Relaxed structures: LaMnO3

In LaMnO3, the spins of the Mn atoms were started parallel, alternating in sign from one plane of Mn to the next, or absent. The atoms, the lattice and the sizes of the moments relaxed in each state.

LaMnO3 (R-3c), spins ferromagnetic, unstable to distortion according to a learned potential, relaxed in PBEsol (VASP):
{"group": "R-3c", "cell": {"a": 5.505, "c": 13.19}, "sites": [["La", "6a", 0, 0, 0.25], ["Mn", "6b", 0, 0, 0], ["O", "18e", 0, 0.4411, 0.75]]}

LaMnO3 (started in R-3c), spins alternating (0001) planes, relaxed in PBEsol (VASP):
{"group": "R-3", "cell": {"a": 5.524, "c": 13.15}, "sites": [["La", "6c", 0, 0, 0.2508], ["Mn", "3a", 0, 0, 0], ["Mn", "3b", 0, 0, 0.5], ["O", "18f", 0.0134, 0.5744, 0.2485]]}

LaMnO3 (R-3c), no spin, relaxed in PBEsol (VASP):
{"group": "R-3c", "cell": {"a": 5.395, "c": 12.946}, "sites": [["La", "6a", 0, 0, 0.25], ["Mn", "6b", 0, 0, 0], ["O", "18e", 0, 0.4475, 0.75]]}
